Relaxed structures: InB3P2Sb2

The amount of Se in InB3P2Sb2 was varied, by putting it in place of one Sb atom (3-fold site) in cells of 32 and 16 atoms. In each cell the atoms and the lattice relaxed.

InB3P2Sb2 (Pm), relaxed in PBE (GPAW):
{"group": "Pm", "cell": {"a": 5.46, "b": 3.344, "c": 8.363, "beta": 108.88}, "sites": [["B", "1a", 0.84, 0, 0.2394], ["B", "1b", 0.057, 0.5, 0.5763], ["B", "1b", 0.3696, 0.5, 0.306], ["In", "1a", 0.8408, 0, 0.9523], ["P", "1a", 0.4857, 0, 0.2358], ["P", "1b", 0.0276, 0.5, 0.3373], ["Sb", "1a", 0.2278, 0, 0.7577], ["Sb", "1b", 0.6557, 0.5, 0.5952]]}

Se substituting for Sb (3-fold site) in InB3P2Sb2 (Pm), 12.5% Se, relaxed in PBE (GPAW):
32
Lattice="4.2172 0 7.1826 -5.384 6.6445 1.1039 -5.384 -6.6445 1.1039" pbc="T T T"
In -0.737 0 0.65
In -5.837 0 1.527
In -6.028 -3.354 1.571
In -6.028 3.354 1.571
Sb -3.134 -3.383 2.523
Sb -3.134 3.383 2.523
Sb -3.104 0 2.64
Sb -0.169 -1.826 3.314
Sb -0.169 1.826 3.314
Se -8.487 0 3.955
B -3.327 -5.048 4.065
B -3.282 -1.714 4.06
B -3.282 1.714 4.06
B -3.327 5.048 4.065
Sb -5.517 -1.826 4.361
Sb -5.517 1.826 4.361
B 2.319 0 5.63
B -0.48 -1.656 5.678
B -0.48 1.656 5.678
P -2.445 -4.991 5.826
P -2.448 -1.671 5.826
P -2.448 1.671 5.826
P -2.445 4.991 5.826
P 0.444 -3.325 6.055
P 0.452 0 6.11
P 0.444 3.325 6.055
B -3.047 -3.33 6.737
B -3.053 0 6.742
B -3.047 3.33 6.737
B -5.859 -1.649 6.766
B -5.859 1.649 6.766
P -4.934 0 7.204

Se substituting for Sb (3-fold site) in InB3P2Sb2 (Pm), 25% Se, relaxed in PBE (GPAW):
16
Lattice="-5.4329 3.2962 1.1487 -5.4329 -3.2962 1.1487 4.1791 0 7.1224" pbc="T T T"
In -0.688 0 0.639
In -5.668 0 1.373
Sb -3.03 0 2.677
Se -8.659 0 4.004
B -3.434 -1.707 4.098
B -3.434 1.707 4.098
Sb -5.663 -1.439 4.381
Sb -5.663 1.439 4.381
B -0.564 -1.671 5.596
B 2.252 0 5.634
B -0.564 1.671 5.596
P -2.543 -1.669 5.84
P -2.543 1.669 5.84
P 0.346 0 6.048
B -3.137 0 6.745
P -5.025 0 7.251
